Computed properties of DyCoRu4 (Cmmm)

This crystal was derived from YCo5 (P6/mmm) by replacing Y by Dy, then replacing 80% of the Co by Ru in an ordered pattern.

We optimised the atoms and lattice with plane-wave PBEsol in VASP, keeping the symmetry. For comparison we relaxed it with the machine-learned potential MACE-MPA-0.

Computing times, on virtual CPUs of a shared Intel Xeon server
Method | k-points | One run
PBEsol (VASP) | 9×9×10 | 11 min on 16 CPUs
MACE-MPA-0 | n/a | under 1 s on 1 CPU
One run is the wall time to compute the 6-atom cell from scratch, at fixed geometry with those k-points, plus any analysis of its bands, orbitals and charges, which differs between methods.

A machine-learned potential finds that this structure, once disturbed, distorts and gains at least 52 meV per atom. PBEsol: Without U the 4f levels lie too near the Fermi level. The density of states is a broadened average over interpolated bands, and can be 20% or more from the value at the Fermi level itself. The spins were started parallel, and another order may lie lower.

The crystal is orthorhombic (Cmmm). Its primitive cell in JSON:
{"lattice_angstrom": [[2.5522, 0.0, 4.3423], [2.5522, 0.0, -4.3423], [0.0, 4.1813, 0.0]], "species": ["Ru", "Ru", "Ru", "Ru", "Co", "Dy"], "fractional": [[0.3526, 0.6474, 0.0], [0.6474, 0.3526, 0.0], [0.5, 0.0, 0.5], [0.0, 0.5, 0.5], [0.5, 0.5, 0.5], [0.0, 0.0, 0.0]]}

At 0 K, MACE-MPA-0 finds it unstable, with imaginary vibration in a supercell of 48 atoms (down to 95i cm⁻¹). In PBEsol it is unstable against its elements.

Property | PBEsol | MACE-MPA-0
Formation energy (eV/atom) | 0.100 | 0.059
Spin moment per atom (μB) | 0.83 | n/a
Volume per atom (Å³) | 15.45 | 16.27
Bulk modulus (GPa) | n/a | 183
Density of states within 0.4 eV of E_F (states/eV per atom) | 2.14 | n/a

It has no band gap in PBEsol, and the states at the Fermi level are mainly Ru d and Dy f. All-electron PBEsol in the program FLEUR has no result, as it didn't converge within the allowed steps.